Computed properties of Cu4Hg2SnGeO8 (Amm2)

Cu4Hg2SnGeO8 was modelled from Cu2HgSnS4 (I-42m) by replacing 50% of the Sn by Ge in an ordered pattern, then replacing S by O.

How was it computed?
PBEsol: plane-wave DFT (VASP), gave the structure
MACE-MPA-0: machine-learned potential, relaxed for itself
rMGGAC: meta-GGA DFT (VASP), at the PBEsol geometry

Computing times, on virtual CPUs of a shared Intel Xeon server
Method | k-points | One run
PBEsol (VASP) | 6×6×5 | 3.2 min on 4 CPUs
r2SCAN (VASP) | 6×6×5 | 7.4 min on 6 CPUs
rMGGAC (VASP) | 6×6×5 | 19 min on 16 CPUs
MACE-MPA-0 | n/a | under 1 s on 1 CPU
One run is the wall time to compute the 16-atom cell from scratch, at fixed geometry with those k-points, plus any analysis of its bands, orbitals and charges, which differs between methods.

The cell's proportions changed by 48% as it relaxed. A machine-learned potential finds that this structure, once disturbed, distorts and gains at least 14 meV per atom. rMGGAC is the meta-GGA MGGAC with a revised correlation, which also depends on the kinetic energy density. The density of states is a broadened average over interpolated bands, and can be 20% or more from the value at the Fermi level itself.

Where are the atoms?
data_Cu4Hg2SnGeO8
_symmetry_space_group_name_H-M 'Amm2'
_symmetry_Int_Tables_number 38
_cell_length_a 6.934
_cell_length_b 8.099
_cell_length_c 7.5
_cell_angle_alpha 90
_cell_angle_beta 90
_cell_angle_gamma 90
loop_
_atom_site_label
_atom_site_fract_x
_atom_site_fract_y
_atom_site_fract_z
O1 0 0.3283 0.1128
O2 0.5 0.2065 0.2213
O3 0.2775 0 0.8996
O4 0.2024 0 0.3192
Cu1 0.256 0.3066 0.206
Ge1 0 0 0.4606
Sn1 0.5 0 0.0696
Hg1 0 0 0.0397
Hg2 0.5 0 0.5004

What does the calculation predict?
Formation energy (eV/atom): PBEsol gives −0.760, MACE-MPA-0 gives −0.843
Volume per atom (Å³): PBEsol gives 13.16, MACE-MPA-0 gives 13.75
Density of states within 0.4 eV of E_F (states/eV per atom): PBEsol gives 0.43, rMGGAC gives 0.32

It has no band gap in PBEsol, and the states at the Fermi level are mainly Cu d.

What is known of its stability?
At 0 K, MACE-MPA-0 finds it unstable, with imaginary vibration at the zone centre (down to 56i cm⁻¹).